Trigonal PdWTe4 from first principles

PdWTe4 was built from PtMoSe4 (P-3m1; itself made from PtSe2 by substitution) by replacing Se by Te, then replacing Pt by Pd, then replacing Mo by W.

How was it computed?
The geometry is from rev-vdW-DF2 (Quantum ESPRESSO, 50 Ry cutoff) under symmetry constraints.

Computing times, on virtual CPUs of a shared server
Method | k-points | One run
rev-vdW-DF2 (Quantum ESPRESSO) | 12×12×3 | 3.2 min on 8 CPUs
r2SCAN (VASP) | 12×12×3 | not given
One run is the wall time to compute the 6-atom cell from scratch, at fixed geometry with those k-points, plus any analysis of its bands, orbitals and charges, which differs between methods.

A machine-learned potential finds that this structure, once disturbed, distorts and gains at least 93 meV per atom. The density of states is a broadened average over interpolated bands, and can be 20% or more from the value at the Fermi level itself.

Where are the atoms?
The crystal is trigonal (P-3m1). Its primitive cell in extended XYZ format, in Å:
6
Lattice="3.7083 0 0 -1.8541 3.2115 0 0 0 13.3374" pbc="T T T"
Te 1.854 1.07 5.02
Te 0 2.141 1.759
Te 1.854 1.07 11.579
Te 0 2.141 8.317
W 0 0 0
Pd 0 0 6.669

What does the calculation predict?
Formation energy (eV/atom): rev-vdW-DF2 gives 0.032
Volume per atom (Å³): rev-vdW-DF2 gives 26.47
Density of states at E_F (states/eV per atom): rev-vdW-DF2 gives 0.56

It has no band gap in rev-vdW-DF2, and the states at the Fermi level are mainly Te p and W d.

What is known of its stability?
In rev-vdW-DF2 it is unstable against its elements.